Computed properties of Sc2SiTe (R3m)

Sc2SiTe was derived from Sc2GeTe (R3m) by replacing Ge by Si.

How was it computed?
We optimised the atoms and lattice with plane-wave r2SCAN in our DFT code, keeping the symmetry. For comparison we relaxed it with PBEsol (our DFT code).

Computing times, on virtual CPUs of a shared AMD EPYC server
Method | k-points | One run
r2SCAN (our DFT code) | 10×10×10 | 37 s on 1 CPU
PBEsol (our DFT code) | 10×10×10 | 30 s on 1 CPU
revTPSS (VASP) | 10×10×10 | not given
MS0 (VASP) | 10×10×10 | not given
HISS (our DFT code) | 8×8×8 | 68 s on 4 CPUs
HSE06 (our DFT code) | 8×8×8 | 53 s on 4 CPUs
One run is the wall time to compute the 4-atom cell from scratch, at fixed geometry with those k-points, plus any analysis of its bands, orbitals and charges, which differs between methods.

The plasma energy is the unscreened one, from the bands' slopes on the Fermi surface, which was sampled on a fine grid of its own, and not on the k-mesh. It is not the plasmon's energy, which is shifted by transitions between bands. Among metals that have been measured, Drude fits to optical data mostly come within 10% of such values for simple and noble metals. They are up to about 40% lower for transition metals and their compounds, and lower still for strongly correlated ones. The mean over directions is a root mean square. The resistivity is only the part that phonons cause in a perfect, ordered crystal, by the Boltzmann equation with harmonic phonons and no thermal expansion. In tests, half of 74 compounds measured 1.1 to 2 times r2SCAN's value, or 1.2 to 2.1 times PBEsol's, in part from their defects. A quarter measured more, carbides often several times as much, and a few about a third less than was computed. The mean over directions is the inverse of the mean conductivity, and is near a polycrystal's value.

Where are the atoms?
{"space_group": "R3m (No. 160, hexagonal axes)", "abc_angstrom": [3.994, 3.994, 20.299], "angles": [90, 90, 120], "sites": [["Sc", "3a", 0, 0, 0.9993], ["Sc", "3a", 0, 0, 0.191], ["Si", "3a", 0, 0, 0.5929], ["Te", "3a", 0, 0, 0.7628]]}

What does the calculation predict?
Formation energy (eV/atom): r2SCAN gives −1.022, PBEsol gives −0.926
Volume per atom (Å³): r2SCAN gives 23.37, PBEsol gives 22.39
Resistivity from phonons at 300 K (mean over directions), in μΩ cm: PBEsol gives 30.9
Drude plasma energy (mean over directions), in eV: r2SCAN gives 2.07, PBEsol gives 2.70

It has no band gap in r2SCAN, and the states at the Fermi level are mainly Sc d. It has none in HISS or HSE06 either.

What is known of its stability?
At 0 K, r2SCAN finds no imaginary vibration in a supercell of 256 atoms.